Tetragonal Gd2MnFeSi2 from first principles

Gd2MnFeSi2 was modelled from La2MnFeSi2 (P-4m2; itself made from LaMnSi by substitution) by replacing La by Gd.

We optimised the atoms and lattice with plane-wave PBEsol in VASP, keeping the symmetry. For comparison we relaxed it with the machine-learned potential SevenNet-l3i5.

Computing times, on virtual CPUs of a shared server
Method | k-points | One run
PBEsol (VASP) | 9×9×6 | 5.6 min on 12 CPUs
SevenNet-l3i5 | n/a | under 1 s on 1 CPU
One run is the wall time to compute the 6-atom cell from scratch, at fixed geometry with those k-points, plus any analysis of its bands, orbitals and charges, which differs between methods.

The density of states is a broadened average over interpolated bands, and can be 20% or more from the value at the Fermi level itself. The formation energy's elemental references include antiferromagnetic fcc Mn. PBEsol: Without U the 4f levels lie too near the Fermi level. The spins were started parallel, and another order may lie lower.

data_Gd2MnFeSi2
_symmetry_space_group_name_H-M 'P-4m2'
_symmetry_Int_Tables_number 115
_cell_length_a 3.973
_cell_length_b 3.973
_cell_length_c 6.708
_cell_angle_alpha 90
_cell_angle_beta 90
_cell_angle_gamma 90
loop_
_atom_site_label
_atom_site_fract_x
_atom_site_fract_y
_atom_site_fract_z
Si1 0.5 0 0.1871
Mn1 0 0 0
Fe1 0.5 0.5 0
Gd1 0 0.5 0.3202

Property | PBEsol | SevenNet-l3i5
Formation energy (eV/atom) | −0.625 | −0.605
Spin moment per atom (μB) | 2.76 | n/a
Volume per atom (Å³) | 17.65 | 18.29
Bulk modulus (GPa) | n/a | 98
Density of states at E_F (states/eV per atom) | 1.03 | n/a

It has no band gap in PBEsol, and the states at the Fermi level are mainly Mn d and Fe d.

At 0 K, SevenNet-l3i5 finds no imaginary vibration in a supercell of 48 atoms.